Relaxed structures: CsCdF3

In CsCdF3, every Cd atom was replaced by Mg, Ca or Mn. Each began in the structure of CsCdF3, and the atoms and the lattice relaxed within its symmetry.

CsCdF3 (Pm-3m), relaxed in PBEsol (GPAW):
{"group": "Pm-3m", "cell": {"a": 4.457}, "sites": [["Cd", "1b", 0.5, 0.5, 0.5], ["Cs", "1a", 0, 0, 0], ["F", "3c", 0, 0.5, 0.5]]}

CsCdF3 (Pm-3m), relaxed in PBE+U (VASP):
{"group": "Pm-3m", "cell": {"a": 4.561}, "sites": [["Cd", "1b", 0.5, 0.5, 0.5], ["Cs", "1a", 0, 0, 0], ["F", "3c", 0, 0.5, 0.5]]}

CsMgF3 (Pm-3m), relaxed in PBE+U (VASP):
{"group": "Pm-3m", "cell": {"a": 4.247}, "sites": [["Cs", "1a", 0, 0, 0], ["F", "3c", 0, 0.5, 0.5], ["Mg", "1b", 0.5, 0.5, 0.5]]}

CsCaF3 (Pm-3m), relaxed in PBE+U (VASP):
{"group": "Pm-3m", "cell": {"a": 4.583}, "sites": [["Ca", "1b", 0.5, 0.5, 0.5], ["Cs", "1a", 0, 0, 0], ["F", "3c", 0, 0.5, 0.5]]}

CsMnF3 (Pm-3m), spin-polarized, not the ground state, relaxed in PBE+U (VASP):
{"group": "Pm-3m", "cell": {"a": 4.398}, "sites": [["Cs", "1a", 0, 0, 0], ["F", "3c", 0, 0.5, 0.5], ["Mn", "1b", 0.5, 0.5, 0.5]]}

CsMnF3 (Pm-3m), held on the lattice of CsCdF3, spin-polarized, relaxed in PBEsol (GPAW):
{"group": "Pm-3m", "cell": {"a": 4.457}, "sites": [["Cs", "1a", 0, 0, 0], ["F", "3c", 0, 0.5, 0.5], ["Mn", "1b", 0.5, 0.5, 0.5]]}

CsMnF3 (Pm-3m), held on the lattice of CsCdF3, spin-polarized, relaxed in PBE+U (VASP):
{"group": "Pm-3m", "cell": {"a": 4.561}, "sites": [["Cs", "1a", 0, 0, 0], ["F", "3c", 0, 0.5, 0.5], ["Mn", "1b", 0.5, 0.5, 0.5]]}

CsMnF3 (Pm-3m), held on the lattice of CsCdF3, spin-polarized, relaxed in r2SCAN (VASP):
{"group": "Pm-3m", "cell": {"a": 4.488}, "sites": [["Cs", "1a", 0, 0, 0], ["F", "3c", 0, 0.5, 0.5], ["Mn", "1b", 0.5, 0.5, 0.5]]}
